Monoclinic TiPd3Si3Ge from first principles

TiPd3Si3Ge was derived from TiPt3Si3Ge (Pm; itself made from PtSi by substitution) by replacing Pt by Pd.

Method
VASP relaxed the cell in PBE, with PBE PAW potentials (Si, Ti_sv, Ge_d, Pd), a 500 eV cutoff, Gaussian smearing of 0.1 eV.

Computing times, on virtual CPUs of a shared server
Method | k-points | One run
PBE (VASP) | 7×11×6 | 3.1 min on 2 CPUs
TPSS (VASP) | 7×11×6 | 5.6 min on 8 CPUs
One run is the wall time to compute the 8-atom cell from scratch, at fixed geometry with those k-points, plus any analysis of its bands, orbitals and charges, which differs between methods.

The cell's proportions changed by 23% as it relaxed. The density of states is a broadened average over interpolated bands, and can be 20% or more from the value at the Fermi level itself.

Properties
Method | Formation energy (eV/atom) | Volume per atom (Å³) | Density of states at E_F (states/eV per atom)
PBE | −0.449 | 15.48 | 0.52

It has no band gap in PBE, and the states at the Fermi level are mainly Ti d and Pd d. The machine-learned potential SevenNet-0 has no result, as it relaxes the crystal to another structure.

Structure
The crystal is monoclinic (Pm). Its primitive cell in extended XYZ format, in Å:
8
Lattice="0 -0.0408 5.9288 -3.1464 0 0 0 -6.638 0.0239" pbc="T T T"
Si 0 -0.429 4.03
Si -1.573 -6.346 1.971
Si -1.573 -3.698 4.847
Ti 0 -5.361 0.06
Ge 0 -2.945 1.02
Pd 0 -4.679 3.018
Pd -1.573 -2.025 2.997
Pd -1.573 -1.233 5.868